Ge10SnSi3C2 (Cm)

Ge10SnSi3C2 was built from Ge5Si2C (Cmm2; itself made from Ge by substitution) by replacing 25% of the Si by Sn in an ordered pattern.

How was it computed?
Structure relaxed by r2SCAN in the program VASP. Relaxed separately: PBEsol (GPAW) and the machine-learned potential PET-MAD-S 1.6.

Computing times, on virtual CPUs of a shared Intel Xeon server
Method | k-points | One run
r2SCAN (VASP) | 6×6×6 | not given
r2SCAN (GPAW) | 6×6×6 | 7 min on 8 CPUs
PBEsol (GPAW) | 6×6×6 | 2.8 min on 8 CPUs
PET-MAD-S 1.6 | n/a | under 1 s on 1 CPU
One run is the wall time to compute the 16-atom cell from scratch, at fixed geometry with those k-points, plus any analysis of its bands, orbitals and charges, which differs between methods.

The formation energy's elemental references include diamond-cubic C. The density of states is a broadened average over interpolated bands, and can be 20% or more from the value at the Fermi level itself.

Where are the atoms?
The crystal is monoclinic (Cm). Its primitive cell in POSCAR format:
Ge10SnSi3C2
1.0
-7.633 0 0.033
3.7932 -3.8317 5.3813
-3.8398 3.8317 5.4143
C Sn Si Ge
2 1 3 10
Direct
0.0138 0.2515 0.2515
0.9986 0.7453 0.7453
0.7744 0.1329 0.1329
0.7795 0.639 0.639
0.2206 0.1402 0.1402
0.2205 0.6402 0.6402
0.4812 0.7292 0.2643
0.5014 0.2556 0.7551
0.2318 0.0929 0.6338
0.2275 0.5883 0.1365
0.4852 0.2497 0.2497
0.5002 0.7454 0.7454
0.0163 0.2643 0.7292
0.0009 0.7551 0.2556
0.7726 0.6338 0.0929
0.7757 0.1365 0.5883

What does the calculation predict?
Property | Method and value
Formation energy (eV/atom) | r2SCAN gives 0.300, PBEsol gives 0.296, PET-MAD-S 1.6 gives 0.279
Volume per atom (Å³) | r2SCAN gives 19.73, PBEsol gives 19.74, PET-MAD-S 1.6 gives 19.66
Bulk modulus (GPa) | PET-MAD-S 1.6 gives 85
Density of states within 0.4 eV of E_F (states/eV per atom) | r2SCAN gives 0.11, PBEsol gives 0.16

It has no band gap in r2SCAN.

What is known of its stability?
At 0 K, PET-MAD-S 1.6 finds no imaginary vibration at the zone centre. In r2SCAN it is unstable against its elements.